Relaxed structures: Zn5Se3Te2

Films of Zn5Se3Te2 with (11-20) faces were cut to different thicknesses. Each has the bulk's composition, and bare surfaces. Indices refer to the conventional cell of the ordered crystal (R3m). On the cubic axes of the simpler crystal in which Se and Te aren't told apart, (11-20) is of the type {110}. The in-plane lattice was held at the bulk's, and all atoms relaxed.

Zn5Se3Te2 (R3m), relaxed in HSE06:
{"group": "R3m", "cell": {"a": 4.162, "c": 50.902}, "sites": [["Se", "3a", 0, 0, 0.0469], ["Se", "3a", 0, 0, 0.2534], ["Se", "3a", 0, 0, 0.6501], ["Te", "3a", 0, 0, 0.4473], ["Te", "3a", 0, 0, 0.8521], ["Zn", "3a", 0, 0, 0.205], ["Zn", "3a", 0, 0, 0.3951], ["Zn", "3a", 0, 0, 0.6016], ["Zn", "3a", 0, 0, 0.8002], ["Zn", "3a", 0, 0, 0.9983]]}

Zn5Se3Te2 (R3m), relaxed in PBEsol:
{"group": "R3m", "cell": {"a": 4.112, "c": 50.257}, "sites": [["Se", "3a", 0, 0, 0.0469], ["Se", "3a", 0, 0, 0.2534], ["Se", "3a", 0, 0, 0.6502], ["Te", "3a", 0, 0, 0.4473], ["Te", "3a", 0, 0, 0.8521], ["Zn", "3a", 0, 0, 0.205], ["Zn", "3a", 0, 0, 0.3951], ["Zn", "3a", 0, 0, 0.6015], ["Zn", "3a", 0, 0, 0.8003], ["Zn", "3a", 0, 0, 0.9983]]}

The (11-20) surface of Zn5Se3Te2 (R3m), 4.1 Å film, relaxed in HSE06:
20
Lattice="17.1363 0.0015 0 -1.0116 7.1378 0 0 0 15.0563" pbc="T T F"
Te 8.966 2.765 6.115
Te 4.866 6.833 6.135
Se 15.965 1.234 6.436
Se 1.812 3.959 6.434
Se 11.983 5.644 6.42
Zn 6.697 1.964 7.134
Zn -0.375 3.358 7.246
Zn 9.808 4.969 7.226
Zn 2.581 6.128 7.171
Zn 13.783 0.627 7.258
Zn 10.314 1.4 7.831
Zn 13.278 4.196 7.799
Zn -0.881 6.927 7.811
Zn 3.086 2.559 7.885
Zn 6.191 5.532 7.922
Se 2.318 0.39 8.622
Se 12.489 2.075 8.636
Se 15.459 4.803 8.62
Te 5.372 3.264 8.922
Te 8.46 6.334 8.941

The (11-20) surface of Zn5Se3Te2 (R3m), 4.1 Å film, relaxed in PBEsol:
20
Lattice="16.9196 0 0 -0.9994 7.052 0 0 0 15.0563" pbc="T T F"
Te 8.851 2.73 6.118
Te 4.8 6.756 6.136
Se 15.764 1.217 6.424
Se 1.787 3.915 6.422
Se 11.833 5.572 6.409
Zn 6.614 1.939 7.152
Zn 9.688 4.903 7.239
Zn 2.546 6.058 7.186
Zn 13.61 0.616 7.267
Zn -0.371 3.317 7.255
Zn 10.187 1.377 7.817
Zn 13.11 4.142 7.789
Zn -0.871 6.843 7.801
Zn 3.046 2.532 7.87
Zn 6.114 5.465 7.904
Se 2.287 0.389 8.634
Se 12.333 2.046 8.647
Se 15.264 4.743 8.632
Te 5.3 3.23 8.921
Te 8.351 6.256 8.939

The (11-20) surface of Zn5Se3Te2 (R3m), 4.1 Å film, relaxed in r2SCAN:
20
Lattice="17.0319 -0.0001 0 -1.0061 7.0991 0 0 0 15.0563" pbc="T T F"
Te 8.91 2.752 6.116
Te 4.837 6.794 6.136
Se 15.866 1.228 6.442
Se 1.8 3.937 6.44
Se 11.907 5.617 6.425
Zn 6.658 1.949 7.14
Zn 9.748 4.939 7.235
Zn 2.567 6.092 7.178
Zn 13.699 0.623 7.266
Zn -0.372 3.338 7.254
Zn 10.251 1.39 7.822
Zn 13.196 4.173 7.79
Zn -0.875 6.887 7.802
Zn 3.071 2.543 7.879
Zn 6.155 5.499 7.916
Se 2.303 0.388 8.616
Se 12.41 2.068 8.631
Se 15.363 4.777 8.615
Te 5.34 3.244 8.92
Te 8.407 6.302 8.941

The (11-20) surface of Zn5Se3Te2 (R3m), 6.2 Å film, relaxed in HSE06:
30
Lattice="17.1363 0.0015 0 -1.0116 7.1378 0 0 0 17.1126" pbc="T T F"
Te 9.198 2.511 6.171
Te 4.915 6.719 6.181
Se 16.09 1.12 6.446
Se 1.855 3.917 6.441
Se 12.2 5.459 6.431
Zn 6.742 1.959 6.787
Zn 9.908 4.896 6.842
Zn 2.49 6.189 6.936
Zn 13.813 0.584 6.979
Zn -0.417 3.374 6.976
Zn 16.963 0.138 8.556
Se 2.308 0.438 8.556
Zn 10.077 1.68 8.556
Se 12.571 1.979 8.556
Zn 2.712 2.946 8.556
Te 5.369 3.285 8.556
Zn 13.026 4.476 8.556
Se 15.502 4.78 8.556
Zn 5.811 5.9 8.556
Te 8.482 6.23 8.556
Zn 13.813 0.584 10.133
Zn -0.417 3.374 10.137
Zn 2.49 6.189 10.177
Zn 6.742 1.959 10.326
Zn 9.908 4.896 10.27
Se 16.09 1.12 10.666
Se 1.855 3.917 10.672
Se 12.2 5.459 10.681
Te 9.198 2.511 10.942
Te 4.915 6.719 10.931

The (11-20) surface of Zn5Se3Te2 (R3m), 6.2 Å film, relaxed in PBEsol:
30
Lattice="16.9196 0 0 -0.9994 7.052 0 0 0 17.1126" pbc="T T F"
Te 9.087 2.473 6.186
Te 4.855 6.633 6.196
Se 1.84 3.864 6.447
Se 12.051 5.385 6.439
Se 15.893 1.097 6.453
Zn 6.663 1.927 6.837
Zn 9.787 4.826 6.896
Zn 13.647 0.565 7.033
Zn -0.401 3.323 7.029
Zn 2.467 6.108 6.987
Zn 16.733 0.145 8.556
Se 2.265 0.448 8.556
Zn 9.935 1.68 8.556
Se 12.399 1.969 8.556
Zn 2.665 2.924 8.556
Te 5.289 3.261 8.556
Zn 12.845 4.433 8.556
Se 15.294 4.734 8.556
Zn 5.723 5.85 8.556
Te 8.359 6.171 8.556
Zn 13.647 0.565 10.08
Zn -0.401 3.323 10.084
Zn 2.467 6.108 10.126
Zn 9.787 4.826 10.217
Zn 6.663 1.927 10.276
Se 15.893 1.097 10.659
Se 1.84 3.864 10.666
Se 12.051 5.385 10.674
Te 9.087 2.473 10.926
Te 4.855 6.633 10.917

The (11-20) surface of Zn5Se3Te2 (R3m), 6.2 Å film, relaxed in r2SCAN:
30
Lattice="17.0319 -0.0001 0 -1.0061 7.0991 0 0 0 17.1126" pbc="T T F"
Te 9.144 2.497 6.176
Te 4.882 6.682 6.186
Se 1.842 3.895 6.45
Se 12.126 5.43 6.44
Se 15.991 1.112 6.455
Zn 6.707 1.942 6.812
Zn 9.853 4.863 6.871
Zn 13.734 0.574 7.01
Zn -0.409 3.348 7.007
Zn 2.48 6.149 6.964
Zn 16.853 0.139 8.556
Se 2.287 0.439 8.556
Zn 10.009 1.68 8.556
Se 12.489 1.975 8.556
Zn 2.691 2.931 8.556
Te 5.333 3.269 8.556
Zn 12.941 4.456 8.556
Se 15.402 4.759 8.556
Zn 5.768 5.875 8.556
Te 8.425 6.202 8.556
Zn 13.734 0.574 10.102
Zn -0.409 3.348 10.106
Zn 2.48 6.149 10.148
Zn 9.853 4.863 10.242
Zn 6.707 1.942 10.301
Se 15.991 1.112 10.658
Se 1.842 3.895 10.663
Se 12.126 5.43 10.673
Te 9.144 2.497 10.937
Te 4.882 6.682 10.926

The (11-20) surface of Zn5Se3Te2 (R3m), 8.2 Å film, relaxed in HSE06:
40
Lattice="17.1363 0.0015 0 -1.0116 7.1378 0 0 0 19.1688" pbc="T T F"
Te 9.189 2.521 6.04
Te 4.891 6.722 6.065
Se 16.092 1.124 6.449
Se 1.838 3.917 6.445
Se 12.229 5.455 6.423
Zn 6.778 1.908 6.812
Zn 9.957 4.84 6.892
Zn 2.54 6.154 7.029
Zn 13.854 0.548 7.103
Zn -0.394 3.341 7.113
Zn 10.135 1.615 8.325
Zn 5.92 5.818 8.308
Zn 17.024 0.069 8.443
Zn 2.776 2.87 8.438
Zn 13.067 4.412 8.464
Se 2.348 0.391 8.624
Se 12.591 1.945 8.621
Te 5.412 3.239 8.575
Te 8.547 6.19 8.582
Se 15.527 4.746 8.656
Se 16.033 1.177 10.513
Se 1.842 3.96 10.545
Se 12.085 5.514 10.548
Te 9.053 2.621 10.587
Te 4.906 6.808 10.594
Zn 13.573 0.843 10.704
Zn 16.518 3.638 10.725
Zn 2.27 6.439 10.731
Zn 9.63 5.184 10.844
Zn 6.426 2.249 10.86
Zn 3.046 2.585 12.14
Zn 13.349 4.117 12.066
Zn -0.9 6.909 12.056
Zn 10.463 1.271 12.277
Zn 6.272 5.477 12.357
Se 2.344 0.348 12.724
Se 12.735 1.886 12.746
Se 15.586 4.693 12.72
Te 5.397 3.153 13.104
Te 8.683 6.09 13.128

The (11-20) surface of Zn5Se3Te2 (R3m), 8.2 Å film, relaxed in PBEsol:
40
Lattice="16.9196 0 0 -0.9994 7.052 0 0 0 19.1688" pbc="T T F"
Te 9.074 2.485 6.063
Te 4.831 6.637 6.087
Se 12.083 5.381 6.444
Se 15.894 1.103 6.468
Se 1.822 3.865 6.465
Zn 6.701 1.872 6.87
Zn 9.84 4.764 6.954
Zn 2.519 6.072 7.084
Zn 13.689 0.528 7.161
Zn -0.378 3.289 7.171
Zn 9.994 1.607 8.336
Zn 5.838 5.762 8.319
Zn 16.8 0.074 8.462
Zn 2.734 2.843 8.458
Zn 12.89 4.364 8.485
Se 2.314 0.395 8.64
Se 12.422 1.927 8.636
Te 5.339 3.209 8.594
Te 8.432 6.122 8.601
Se 15.323 4.695 8.673
Se 15.823 1.169 10.496
Se 1.814 3.921 10.529
Se 11.922 5.453 10.532
Te 8.931 2.596 10.568
Te 4.839 6.735 10.574
Zn 13.39 0.838 10.684
Zn 16.3 3.6 10.706
Zn 2.235 6.369 10.711
Zn 6.337 2.236 10.85
Zn 9.494 5.133 10.833
Zn 13.189 4.054 12.007
Zn -0.877 6.815 11.998
Zn 3.019 2.546 12.085
Zn 10.34 1.238 12.215
Zn 6.202 5.399 12.298
Se 2.322 0.339 12.703
Se 12.582 1.855 12.725
Se 15.395 4.629 12.7
Te 5.331 3.111 13.082
Te 8.574 6.011 13.106

The (11-20) surface of Zn5Se3Te2 (R3m), 8.2 Å film, relaxed in r2SCAN:
40
Lattice="17.0319 -0.0001 0 -1.0061 7.0991 0 0 0 19.1688" pbc="T T F"
Te 9.136 2.507 6.05
Te 4.86 6.684 6.076
Se 12.158 5.424 6.44
Se 15.994 1.116 6.465
Se 1.826 3.895 6.463
Zn 6.745 1.888 6.837
Zn 9.904 4.803 6.921
Zn 13.776 0.537 7.133
Zn -0.387 3.314 7.144
Zn 2.53 6.114 7.055
Zn 10.067 1.614 8.334
Zn 5.878 5.793 8.317
Zn 16.915 0.07 8.455
Zn 2.754 2.856 8.451
Zn 12.983 4.392 8.478
Se 2.33 0.391 8.627
Se 12.511 1.938 8.624
Te 5.376 3.223 8.576
Te 8.493 6.16 8.583
Se 15.429 4.722 8.661
Se 15.932 1.173 10.508
Se 1.827 3.94 10.542
Se 12.008 5.488 10.545
Te 8.996 2.611 10.585
Te 4.873 6.772 10.593
Zn 13.486 0.842 10.691
Zn 16.412 3.62 10.714
Zn 2.251 6.405 10.718
Zn 9.564 5.164 10.835
Zn 6.381 2.243 10.852
Zn 13.273 4.086 12.035
Zn -0.89 6.864 12.025
Zn 3.033 2.564 12.113
Zn 10.407 1.253 12.248
Zn 6.241 5.438 12.332
Se 2.329 0.345 12.706
Se 12.661 1.874 12.729
Se 15.491 4.666 12.704
Te 5.363 3.134 13.093
Te 8.633 6.056 13.119
